Relaxed structures: HfTe3

In a sheet of HfTe3, every Te atom was replaced by S or Se. Each began in the structure of HfTe3, and the atoms and the in-plane lattice relaxed within its symmetry.

A sheet of HfTe3, relaxed in PBEsol (VASP):
8
Lattice="5.9059 0 0 0 3.7438 0 0 0 19.7556" pbc="T T F"
Te 2.983 2.808 6.494
Te 5.875 2.808 6.494
Hf 4.429 0.936 8.206
Te 1.476 0.936 9.316
Te 4.429 2.808 10.439
Hf 1.476 2.808 11.55
Te 0.031 0.936 13.262
Te 2.922 0.936 13.262

A sheet of HfTe3, relaxed in r2SCAN (VASP):
8
Lattice="5.9732 0 0 0 3.8082 0 0 0 19.7556" pbc="T T F"
Te 3.032 2.856 6.453
Te 5.928 2.856 6.453
Hf 4.48 0.952 8.178
Te 1.493 0.952 9.344
Te 4.48 2.856 10.412
Hf 1.493 2.856 11.578
Te 0.046 0.952 13.302
Te 2.941 0.952 13.302

A sheet of HfTe3, relaxed in WC (SIESTA):
8
Lattice="5.9637 0 0 0 3.7683 0 0 0 19.7556" pbc="T T F"
Te 3.015 2.826 6.477
Te 5.93 2.826 6.477
Hf 4.473 0.942 8.203
Te 1.491 0.942 9.32
Te 4.473 2.826 10.436
Hf 1.491 2.826 11.552
Te 0.034 0.942 13.278
Te 2.948 0.942 13.278

A sheet of HfS3, relaxed in PBEsol (VASP):
8
Lattice="5.034 0 0 0 3.5624 0 0 0 18.8686" pbc="T T F"
S 2.733 2.672 6.524
S 4.818 2.672 6.524
Hf 3.775 0.891 8.062
S 1.258 0.891 8.955
S 3.775 2.672 9.914
Hf 1.258 2.672 10.806
S 0.216 0.891 12.345
S 2.301 0.891 12.345

A sheet of HfSe3, relaxed in PBEsol (VASP):
8
Lattice="5.3593 0 0 0 3.6935 0 0 0 19.2561" pbc="T T F"
Se 2.826 2.77 6.588
Se 5.213 2.77 6.588
Hf 4.019 0.923 8.168
Se 1.34 0.923 9.118
Se 4.019 2.77 10.138
Hf 1.34 2.77 11.088
Se 0.147 0.923 12.668
Se 2.533 0.923 12.668

A sheet of HfSe3, relaxed in WC (SIESTA):
8
Lattice="5.4246 0 0 0 3.7069 0 0 0 19.2561" pbc="T T F"
Se 2.854 2.78 6.587
Se 5.283 2.78 6.587
Hf 4.068 0.927 8.169
Se 1.356 0.927 9.113
Se 4.068 2.78 10.143
Hf 1.356 2.78 11.087
Se 0.142 0.927 12.67
Se 2.571 0.927 12.67

A sheet of HfSe3, held on the lattice of HfTe3, relaxed in PBEsol (VASP):
8
Lattice="5.9061 0 0 0 3.7439 0 0 0 19.7556" pbc="T T F"
Se 3.24 2.808 6.945
Se 5.619 2.808 6.945
Hf 4.43 0.936 8.509
Se 1.477 0.936 9.312
Se 4.43 2.808 10.443
Hf 1.477 2.808 11.246
Se 0.287 0.936 12.81
Se 2.666 0.936 12.81
